Trigonal SrSnI2 from first principles

This crystal was derived from SrZrI2 (P-3m1; itself made from LaI by substitution) by replacing Zr by Sn.

PBEsol: plane-wave DFT (VASP), gave the structure
SevenNet-l3i5: machine-learned potential, relaxed for itself

Computing times, on virtual CPUs of a shared server
Method | k-points | One run
PBEsol (VASP) | 12×12×4 | 1.8 min on 1 CPU
SevenNet-l3i5 | n/a | under 1 s on 1 CPU
One run is the wall time to compute the 4-atom cell from scratch, at fixed geometry with those k-points, plus any analysis of its bands, orbitals and charges, which differs between methods.

A machine-learned potential finds that this structure, once disturbed, distorts and gains at least 335 meV per atom. The density of states is a broadened average over interpolated bands, and can be 20% or more from the value at the Fermi level itself. The formation energy's elemental references include the I2 molecule. The Fermi velocity is from interpolated bands, which at times puts it 10 to 20% too low.

The crystal is trigonal (P-3m1). Its primitive cell in JSON:
{"lattice_angstrom": [[4.1328, 0.0, 0.0], [-2.0664, 3.5791, 0.0], [0.0, 0.0, 10.1689]], "species": ["Sr", "Sn", "I", "I"], "fractional": [[0.0, 0.0, 0.5], [0.0, 0.0, 0.0], [0.6667, 0.3333, 0.7119], [0.3333, 0.6667, 0.2881]]}

At 0 K, SevenNet-l3i5 finds it unstable, with imaginary vibration in a supercell of 64 atoms (down to 27i cm⁻¹).

Property | PBEsol | SevenNet-l3i5
Formation energy (eV/atom) | −0.870 | −0.905
Volume per atom (Å³) | 37.60 | 47.86
Bulk modulus (GPa) | n/a | 19
Density of states at E_F (states/eV per atom) | 0.73 | n/a
Mean Fermi velocity (10⁵ m/s) | 3.7 | n/a

It has no band gap in PBEsol, and the states at the Fermi level are mainly Sn p.